Relaxed structures from a DFT study of Hf on Ga's site in GaAs (F-43m)

They can include metastable forms and reference structures, such as a clean host or a free molecule. Learned potentials proposed many of the starting structures, and made any amorphous part.

A periodic cell (As27Ga26Hf, net moment 1 μB), relaxed in HSE06:
54
Lattice="-8.502 0 8.502 0 8.502 8.502 -8.502 8.502 0" pbc="T T T"
Ga -5.662 2.845 2.829
Ga -8.485 5.664 2.83
As -4.246 4.268 4.24
As -7.079 7.104 4.236
As -9.921 9.933 4.236
Ga -8.488 2.873 5.628
Ga -2.834 2.845 5.653
Ga -11.325 5.691 5.653
Ga -5.667 5.686 5.653
Ga -8.497 8.523 5.651
As -7.08 4.271 7.071
As -9.909 7.106 7.071
As -4.256 7.101 7.072
As -12.75 9.934 7.07
As -7.079 9.935 7.074
As -9.921 12.76 7.075
Ga -11.348 2.861 8.501
Ga -5.646 2.865 8.481
Ga -14.128 5.646 8.493
Ga -8.498 5.687 8.49
Ga -2.863 5.652 8.482
Hf -16.989 8.497 8.496
Ga -11.33 8.522 8.486
Ga -5.664 8.52 8.495
Ga -8.496 11.352 8.49
As -9.915 4.272 9.91
As -12.742 7.104 9.907
As -7.084 7.104 9.909
As -9.912 9.935 9.907
As -4.248 9.935 9.914
As -12.763 12.764 9.911
As -7.072 12.761 9.907
As -15.521 10.005 9.984
As -9.989 15.525 9.952
Ga -11.332 5.688 11.325
Ga -5.67 5.688 11.325
Ga -8.497 8.522 11.329
Ga -2.846 8.504 11.336
Ga -11.327 11.358 11.316
Ga -8.513 2.875 11.355
Ga -14.132 8.522 11.352
As -9.917 7.104 12.743
As -7.074 9.931 12.748
As -12.744 9.957 12.744
As -15.584 12.774 12.747
As -9.914 12.774 12.737
As -12.748 15.605 12.74
Ga -8.516 5.663 14.148
Ga -11.363 8.519 14.136
Ga -5.647 8.5 14.147
Ga -14.17 11.357 14.164
As -9.972 9.997 15.508
As -15.511 15.517 15.527
As -12.727 12.76 15.568

A periodic cell (As27Ga26Hf, charge -1, net moment 2 μB), relaxed in HSE06:
54
Lattice="-8.502 0 8.502 0 8.502 8.502 -8.502 8.502 0" pbc="T T T"
Ga -5.655 2.825 2.831
As -4.243 4.261 4.245
As -7.083 7.089 4.23
As -9.913 9.923 4.232
Ga -8.498 2.866 5.641
Ga -8.496 8.51 5.649
Ga -2.829 2.826 5.656
Ga -5.66 5.69 5.66
As -7.071 4.271 7.074
As -9.915 7.097 7.074
As -4.229 7.088 7.084
As -12.756 9.925 7.074
As -7.072 9.921 7.076
As -9.915 12.744 7.075
Hf -8.503 0.061 8.481
Ga -11.347 2.865 8.491
Ga -5.643 2.86 8.501
Ga -8.494 5.682 8.494
Ga -11.341 8.512 8.492
Ga -5.646 8.51 8.498
Ga -8.493 11.339 8.495
Ga -11.32 14.154 8.509
As -9.914 4.272 9.917
As -12.758 7.089 9.905
As -7.073 7.097 9.916
As -9.912 9.923 9.915
As -4.229 9.924 9.917
As -7.072 12.745 9.917
As -12.749 12.767 9.908
As -9.923 15.534 9.931
As -15.513 10.014 9.978
Ga -8.488 2.861 11.345
Ga -11.329 5.689 11.329
Ga -14.151 8.521 11.339
Ga -8.491 8.511 11.342
Ga -11.33 11.351 11.326
Ga -8.51 14.149 11.328
Ga -14.15 14.187 11.337
Ga -11.309 16.975 11.313
As -12.748 9.938 12.743
As -15.579 12.767 12.738
As -12.744 15.633 12.745
As -9.903 7.088 12.758
As -7.072 9.926 12.759
As -9.916 12.765 12.751
Ga -11.346 8.52 14.143
Ga -14.165 11.352 14.161
Ga -16.982 14.15 14.167
Ga -11.34 14.188 14.152
Ga -14.176 16.977 14.179
As -9.995 10.027 15.495
As -12.741 12.765 15.577
As -15.558 15.532 15.561
Ga -14.164 14.15 16.982

A periodic cell (As27Ga26Hf, charge -3), relaxed in HSE06:
54
Lattice="-8.502 0 8.502 0 8.502 8.502 -8.502 8.502 0" pbc="T T T"
Ga -2.333 2.267 0.454
As -4.28 4.296 4.228
As -7.118 7.158 4.154
As -9.929 9.964 4.21
Ga -8.414 2.95 5.507
Ga -2.828 2.886 5.646
Ga -5.704 5.754 5.609
Ga -8.504 8.544 5.636
Ga -2.144 7.885 6.281
As -7.066 4.303 7.041
As -9.919 7.1 7.055
As -4.309 7.069 7.111
As -12.748 9.953 7.068
As -7.073 9.95 7.073
As -9.925 12.827 7.069
Ga -5.676 2.869 8.507
Ga -8.518 5.676 8.485
Ga -11.343 8.504 8.496
Ga -5.697 8.511 8.519
Ga -8.511 11.376 8.478
Ga -11.4 14.169 8.569
As -15.658 9.952 9.824
As -10.013 15.768 9.784
As -12.832 7.136 9.881
As -7.081 7.063 9.923
As -9.92 9.941 9.905
As -7.124 12.846 9.882
As -9.917 4.308 9.955
As -4.35 9.9 10.02
As -12.747 12.699 9.981
Ga -8.607 14.338 11.182
Ga -8.433 2.909 11.33
Ga -11.392 5.721 11.282
Ga -8.506 8.504 11.313
Ga -14.165 8.694 11.322
Ga -5.733 11.398 11.313
Ga -11.374 11.249 11.44
Ga -14.163 14.139 11.372
Ga -11.406 16.955 11.391
As -9.898 12.852 12.634
As -9.85 6.99 12.674
As -7.051 9.915 12.718
As -15.451 12.659 12.821
As -12.754 15.524 12.85
As -12.6 9.708 12.878
Ga -16.883 14.145 14.121
Ga -13.942 11.274 14.208
Ga -14.188 16.971 14.208
Ga -11.345 14.04 14.253
As -10.35 10.439 14.947
As -15.651 15.632 15.637
As -12.564 12.579 15.802
Hf -8.925 9.015 16.509
Ga -14.134 14.137 16.876

A periodic cell (As27Ga26Hf, charge -2, net moment 1 μB), relaxed in HSE06:
54
Lattice="-8.502 0 8.502 0 8.502 8.502 -8.502 8.502 0" pbc="T T T"
As -4.256 4.28 4.232
As -7.092 7.135 4.184
As -9.917 9.944 4.234
Ga -8.45 2.924 5.621
Ga -5.686 5.719 5.623
Ga -8.485 8.523 5.65
Ga -2.821 2.873 5.66
Ga -11.321 5.651 5.67
Ga -2.087 7.77 6.379
As -7.058 4.298 7.075
As -4.294 7.031 7.13
As -9.915 7.113 7.073
As -12.747 9.943 7.069
As -7.071 9.945 7.077
As -9.915 12.814 7.071
Ga -5.683 2.838 8.51
Ga -11.363 2.92 8.547
Ga -8.495 5.701 8.492
Ga -11.337 8.522 8.506
Ga -5.659 8.522 8.5
Ga -8.505 11.374 8.483
Ga -11.411 14.108 8.582
As -9.961 15.631 9.828
As -9.913 4.301 9.931
As -12.801 7.133 9.898
As -7.065 7.102 9.922
As -15.609 9.9 9.883
As -9.91 9.947 9.917
As -4.244 9.943 9.932
As -7.091 12.807 9.9
As -12.759 12.658 9.996
Ga -8.476 2.845 11.304
Ga -11.366 5.715 11.303
Ga -8.488 8.523 11.328
Ga -5.681 11.361 11.316
Ga -14.156 14.148 11.336
Ga -8.552 14.248 11.263
Ga -11.323 16.982 11.327
Ga -14.106 8.658 11.384
Ga -11.378 11.231 11.458
As -9.846 7.018 12.684
As -15.487 12.657 12.738
As -9.904 12.8 12.694
As -7.063 9.939 12.755
As -12.742 15.594 12.755
As -12.549 9.691 12.939
Ga -14.027 11.228 14.117
Ga -16.901 14.109 14.084
Ga -14.166 16.98 14.176
As -10.324 10.326 15.165
As -12.787 12.793 15.592
As -15.656 15.626 15.55
Hf -8.831 8.831 16.651
Ga -14.219 14.239 16.941

A periodic cell (As27Ga26Hf, charge -1), relaxed in HSE06:
54
Lattice="-8.502 0 8.502 0 8.502 8.502 -8.502 8.502 0" pbc="T T T"
Ga -2.89 0.065 2.847
Ga -5.694 2.903 2.796
Ga -8.52 5.741 2.82
As -4.257 4.288 4.23
As -7.072 7.147 4.214
As -9.924 9.951 4.239
Ga -5.638 0.065 5.597
Ga -8.482 2.981 5.59
Ga -11.341 5.703 5.649
Ga -5.671 5.719 5.64
Ga -2.831 2.881 5.656
Ga -8.495 8.527 5.653
Ga -2.065 7.776 6.417
As -7.067 4.301 7.068
As -9.923 7.118 7.066
As -4.294 7.066 7.127
As -12.749 9.951 7.066
As -7.085 9.961 7.063
As -9.925 12.818 7.062
Ga -5.718 2.815 8.491
Ga -11.397 2.976 8.509
Ga -14.166 5.739 8.474
Ga -8.507 5.7 8.481
Ga -11.336 8.527 8.496
Ga -5.685 8.536 8.485
Ga -8.519 11.38 8.468
Ga -11.464 14.083 8.546
As -9.919 4.299 9.921
As -12.772 7.146 9.92
As -7.086 7.113 9.899
As -15.574 9.848 9.918
As -9.925 9.963 9.903
As -4.274 9.98 9.894
As -7.111 12.83 9.879
As -12.797 12.641 9.973
As -10.087 15.552 9.957
Ga -8.496 2.815 11.274
Ga -5.689 5.642 11.298
Ga -11.345 5.717 11.318
Ga -8.501 8.537 11.301
Ga -14.049 8.657 11.444
Ga -11.402 11.233 11.435
As -9.853 7.062 12.692
As -7.097 9.98 12.718
As -15.513 12.638 12.695
As -9.95 12.809 12.685
As -12.777 15.603 12.713
As -12.494 9.713 12.995
Ga -16.939 14.081 14.027
Ga -14.052 11.23 14.09
As -15.527 15.549 15.406
As -10.008 10.24 15.481
As -12.802 12.807 15.544
Hf -8.69 8.49 16.794

A periodic cell (As27Ga26Hf, charge +1), relaxed in DD-RSH-CAM:
54
Lattice="-8.502 0 8.502 0 8.502 8.502 -8.502 8.502 0" pbc="T T T"
Ga -2.838 2.862 0.026
Ga -5.665 2.859 2.824
Ga -2.867 0.051 2.862
Ga -8.479 5.636 2.877
As -4.247 4.27 4.239
As -7.081 7.105 4.247
As -9.913 9.935 4.252
Ga -5.621 0.049 5.618
Ga -8.467 2.861 5.649
Ga -2.829 2.86 5.653
Ga -11.321 5.686 5.67
Ga -5.66 5.687 5.652
Ga -8.498 8.518 5.665
As -7.076 4.278 7.075
As -9.91 7.102 7.079
As -4.256 7.105 7.075
As -12.733 9.936 7.072
As -7.081 9.934 7.077
As -9.911 12.765 7.076
Ga -5.639 2.871 8.46
Ga -14.11 5.637 8.514
Ga -2.881 5.642 8.464
Ga -8.495 5.689 8.492
Ga -11.323 8.518 8.489
Ga -5.672 8.518 8.494
Ga -8.499 11.345 8.49
Hf -8.471 16.898 8.517
As -9.911 4.28 9.914
As -12.738 7.106 9.91
As -7.08 7.101 9.909
As -9.912 9.934 9.907
As -4.258 9.935 9.912
As -15.541 9.992 9.943
As -12.759 12.75 9.916
As -7.084 12.765 9.905
As -10.023 15.504 10.01
Ga -8.523 2.871 11.347
Ga -11.335 5.687 11.33
Ga -5.668 5.688 11.318
Ga -8.494 8.518 11.317
Ga -11.321 11.348 11.319
Ga -14.132 8.512 11.358
As -9.91 7.105 12.735
As -7.078 9.934 12.733
As -15.57 12.75 12.729
As -12.743 15.593 12.745
As -12.738 9.954 12.752
As -9.92 12.744 12.767
Ga -8.519 5.64 14.107
Ga -11.346 8.508 14.144
Ga -14.17 11.347 14.17
As -15.475 15.503 15.47
As -9.923 9.962 15.573
As -12.723 12.743 15.574

A periodic cell (As27Ga26Hf, net moment 1 μB), relaxed in DD-RSH-CAM:
54
Lattice="-8.502 0 8.502 0 8.502 8.502 -8.502 8.502 0" pbc="T T T"
Ga -5.662 2.845 2.829
Ga -8.485 5.664 2.83
As -4.246 4.268 4.24
As -7.079 7.104 4.236
As -9.921 9.933 4.236
Ga -8.488 2.873 5.628
Ga -2.834 2.845 5.653
Ga -11.325 5.691 5.653
Ga -5.667 5.686 5.653
Ga -8.497 8.523 5.651
As -7.08 4.271 7.071
As -9.909 7.106 7.071
As -4.256 7.101 7.072
As -12.75 9.934 7.07
As -7.079 9.935 7.074
As -9.921 12.76 7.075
Ga -11.348 2.861 8.501
Ga -5.646 2.865 8.481
Ga -14.128 5.646 8.493
Ga -8.498 5.687 8.49
Ga -2.863 5.652 8.482
Hf -16.989 8.497 8.496
Ga -11.33 8.522 8.486
Ga -5.664 8.52 8.495
Ga -8.496 11.352 8.49
As -9.915 4.272 9.91
As -12.742 7.104 9.907
As -7.084 7.104 9.909
As -9.912 9.935 9.907
As -4.248 9.935 9.914
As -12.763 12.764 9.911
As -7.072 12.761 9.907
As -15.521 10.005 9.984
As -9.989 15.525 9.952
Ga -11.332 5.688 11.325
Ga -5.67 5.688 11.325
Ga -8.497 8.522 11.329
Ga -2.846 8.504 11.336
Ga -11.327 11.358 11.316
Ga -8.513 2.875 11.355
Ga -14.132 8.522 11.352
As -9.917 7.104 12.743
As -7.074 9.931 12.748
As -12.744 9.957 12.744
As -15.584 12.774 12.747
As -9.914 12.774 12.737
As -12.748 15.605 12.74
Ga -8.516 5.663 14.148
Ga -11.363 8.519 14.136
Ga -5.647 8.5 14.147
Ga -14.17 11.357 14.164
As -9.972 9.997 15.508
As -15.511 15.517 15.527
As -12.727 12.76 15.568

A periodic cell (As27Ga26Hf, charge -1, net moment 2 μB), relaxed in DD-RSH-CAM:
54
Lattice="-8.502 0 8.502 0 8.502 8.502 -8.502 8.502 0" pbc="T T T"
Ga -5.653 2.824 2.832
As -4.243 4.262 4.244
As -7.084 7.089 4.23
As -9.913 9.923 4.232
Ga -8.496 2.866 5.641
Ga -8.496 8.51 5.648
Ga -2.83 2.825 5.655
Ga -5.659 5.69 5.66
As -7.071 4.272 7.074
As -9.915 7.098 7.074
As -4.229 7.088 7.085
As -12.756 9.925 7.074
As -7.072 9.92 7.076
As -9.915 12.742 7.074
Hf -8.504 0.066 8.48
Ga -11.347 2.865 8.493
Ga -5.644 2.86 8.499
Ga -8.494 5.682 8.494
Ga -11.341 8.511 8.492
Ga -5.646 8.509 8.498
Ga -8.493 11.337 8.495
Ga -11.319 14.153 8.507
As -9.914 4.273 9.917
As -12.758 7.089 9.904
As -7.073 7.098 9.916
As -9.912 9.922 9.915
As -4.229 9.924 9.917
As -7.071 12.743 9.917
As -12.749 12.767 9.908
As -9.921 15.536 9.929
As -15.516 10.013 9.976
Ga -8.49 2.86 11.345
Ga -11.328 5.689 11.329
Ga -14.153 8.52 11.338
Ga -8.491 8.511 11.342
Ga -11.329 11.351 11.326
Ga -8.508 14.147 11.328
Ga -14.15 14.188 11.336
Ga -11.307 16.977 11.312
As -12.748 9.938 12.742
As -15.579 12.768 12.738
As -12.744 15.634 12.745
As -9.903 7.088 12.759
As -7.072 9.925 12.759
As -9.916 12.765 12.751
Ga -11.346 8.519 14.144
Ga -14.165 11.351 14.161
Ga -16.983 14.149 14.168
Ga -11.339 14.188 14.153
Ga -14.177 16.979 14.18
As -9.993 10.027 15.497
As -12.741 12.765 15.577
As -15.56 15.534 15.563
Ga -14.165 14.149 16.984

A periodic cell (As27Ga26Hf, charge -3), relaxed in DD-RSH-CAM:
54
Lattice="-8.502 0 8.502 0 8.502 8.502 -8.502 8.502 0" pbc="T T T"
Ga -2.34 2.274 0.454
As -7.12 7.161 4.147
As -4.28 4.295 4.23
As -9.929 9.966 4.203
Ga -8.417 2.948 5.509
Ga -2.824 2.886 5.647
Ga -5.709 5.754 5.604
Ga -8.504 8.546 5.633
Ga -2.149 7.881 6.273
As -7.065 4.299 7.043
As -9.922 7.101 7.05
As -4.315 7.072 7.109
As -12.748 9.955 7.067
As -7.073 9.956 7.068
As -9.925 12.838 7.068
Ga -5.677 2.865 8.512
Ga -8.519 5.677 8.482
Ga -11.344 8.504 8.495
Ga -5.7 8.515 8.518
Ga -8.513 11.38 8.475
Ga -2.899 5.673 8.572
As -15.661 9.94 9.824
As -10.001 15.791 9.759
As -12.841 7.14 9.877
As -7.081 7.061 9.923
As -9.923 9.946 9.904
As -7.127 12.852 9.88
As -9.921 4.315 9.955
As -4.354 9.903 10.024
As -12.742 12.694 9.987
Ga -8.613 14.349 11.171
Ga -8.431 2.91 11.325
Ga -11.403 5.724 11.279
Ga -8.506 8.508 11.31
Ga -14.16 8.698 11.327
Ga -5.74 11.402 11.316
Ga -14.162 14.137 11.375
Ga -11.403 16.949 11.386
Ga -11.377 11.239 11.454
As -9.897 12.855 12.63
As -9.85 6.988 12.665
As -7.049 9.911 12.724
As -15.443 12.65 12.827
As -12.584 9.681 12.897
As -12.75 15.521 12.857
Ga -16.878 14.149 14.119
Ga -13.924 11.267 14.212
Ga -14.192 16.963 14.217
Ga -11.347 14.028 14.26
As -10.368 10.438 14.946
As -15.66 15.632 15.656
As -12.552 12.564 15.823
Hf -8.901 9.031 16.495
Ga -14.13 14.132 16.872

A periodic cell (As27Ga26Hf, charge -2, net moment 1 μB), relaxed in DD-RSH-CAM:
54
Lattice="-8.502 0 8.502 0 8.502 8.502 -8.502 8.502 0" pbc="T T T"
As -4.257 4.278 4.232
As -7.093 7.139 4.178
As -9.915 9.945 4.233
Ga -8.451 2.92 5.622
Ga -5.69 5.719 5.617
Ga -8.484 8.524 5.65
Ga -2.819 2.874 5.662
Ga -2.091 7.767 6.372
As -7.057 4.297 7.075
As -4.301 7.034 7.127
As -9.917 7.113 7.071
As -12.748 9.945 7.069
As -7.07 9.951 7.074
As -9.915 12.823 7.069
Ga -5.685 2.835 8.514
Ga -11.362 2.915 8.548
Ga -8.495 5.701 8.492
Ga -11.337 8.523 8.507
Ga -5.661 8.527 8.499
Ga -8.507 11.377 8.481
Ga -11.415 14.11 8.583
As -9.954 15.643 9.812
As -9.912 4.301 9.932
As -12.808 7.138 9.898
As -7.065 7.103 9.923
As -15.607 9.887 9.885
As -4.242 9.941 9.935
As -9.914 9.953 9.918
As -7.092 12.809 9.899
As -12.756 12.651 10.003
Ga -8.472 2.842 11.301
Ga -11.372 5.715 11.299
Ga -8.488 8.528 11.326
Ga -5.682 11.36 11.316
Ga -14.156 14.146 11.337
Ga -8.555 14.253 11.256
Ga -11.319 16.98 11.326
Ga -14.097 8.663 11.392
Ga -11.383 11.219 11.473
As -9.848 7.02 12.676
As -15.481 12.65 12.742
As -9.902 12.799 12.69
As -7.06 9.937 12.758
As -12.741 15.593 12.757
As -12.528 9.659 12.96
Ga -14.012 11.216 14.112
Ga -16.898 14.112 14.08
Ga -11.32 14.147 14.173
Ga -14.168 16.977 14.181
As -10.337 10.322 15.152
As -12.79 12.79 15.594
As -15.671 15.637 15.56
Hf -8.826 8.86 16.655
Ga -14.224 14.243 16.94

A periodic cell (As27Ga26Hf, charge -1), relaxed in DD-RSH-CAM:
54
Lattice="-8.502 0 8.502 0 8.502 8.502 -8.502 8.502 0" pbc="T T T"
Ga -2.888 0.066 2.849
Ga -5.696 2.904 2.794
Ga -8.521 5.747 2.815
As -4.257 4.287 4.23
As -7.069 7.153 4.208
As -9.921 9.953 4.24
Ga -5.637 0.067 5.599
Ga -8.485 2.979 5.586
Ga -11.341 5.701 5.649
Ga -5.675 5.719 5.635
Ga -2.828 2.883 5.659
Ga -8.493 8.528 5.653
Ga -2.068 7.771 6.414
As -7.068 4.299 7.067
As -9.924 7.118 7.066
As -4.302 7.072 7.121
As -12.748 9.953 7.069
As -7.085 9.968 7.058
As -9.926 12.828 7.061
Ga -5.721 2.811 8.494
Ga -11.401 2.974 8.507
Ga -2.97 5.584 8.544
Ga -14.17 5.745 8.474
Ga -8.508 5.699 8.48
Ga -11.336 8.528 8.497
Ga -5.689 8.541 8.483
Ga -8.522 11.383 8.466
As -9.919 4.296 9.921
As -7.086 7.114 9.899
As -12.778 7.152 9.923
As -15.568 9.837 9.925
As -9.929 9.97 9.903
As -4.274 9.979 9.894
As -7.113 12.832 9.877
As -10.088 15.558 9.948
As -12.795 12.633 9.978
Ga -8.493 2.812 11.271
Ga -5.69 5.64 11.298
Ga -11.35 5.716 11.314
Ga -8.502 8.542 11.297
Ga -11.409 11.22 11.449
Ga -14.034 8.666 11.459
As -9.858 7.068 12.684
As -7.097 9.979 12.718
As -15.507 12.63 12.697
As -9.953 12.809 12.678
As -12.778 15.601 12.713
As -12.463 9.683 13.026
Ga -8.439 5.582 14.019
Ga -14.038 11.217 14.083
As -15.535 15.555 15.405
As -10.008 10.232 15.481
As -12.81 12.807 15.542
Hf -8.678 8.497 16.806
